Nb6SiAs (Pm-3)

This crystal was modelled from V6SiAs (Pm-3; itself made from V3Si by substitution) by replacing V by Nb.

We optimised the atoms and lattice with plane-wave PBE in Quantum ESPRESSO, keeping the symmetry. For comparison we relaxed it with the machine-learned potential MACE-MPA-0.

Computing times, on virtual CPUs of a shared server
Method | k-points | One run
PBE (Quantum ESPRESSO) | 8×8×8 | 2.1 min on 2 CPUs
r2SCAN (VASP) | 8×8×8 | not given
MACE-MPA-0 | n/a | under 1 s on 1 CPU
One run is the wall time to compute the 8-atom cell from scratch, at fixed geometry with those k-points, plus any analysis of its bands, orbitals and charges, which differs between methods.

The density of states is a broadened average over interpolated bands, and can be 20% or more from the value at the Fermi level itself.

Formation energy (eV/atom): PBE gives −0.373, MACE-MPA-0 gives −0.381
Volume per atom (Å³): PBE gives 16.83, MACE-MPA-0 gives 17.01
Bulk modulus (GPa): MACE-MPA-0 gives 188
Density of states at E_F (states/eV per atom): PBE gives 0.98

It has no band gap in PBE, and the states at the Fermi level are mainly Nb d.

At 0 K, MACE-MPA-0 finds no imaginary vibration in a supercell of 64 atoms.

The crystal is cubic, Pm-3 (No. 200), with a = 5.126 Å. Its sites are Si 1a (0, 0, 0); Nb 6g (0, 0.248, 1/2); As 1b (1/2, 1/2, 1/2).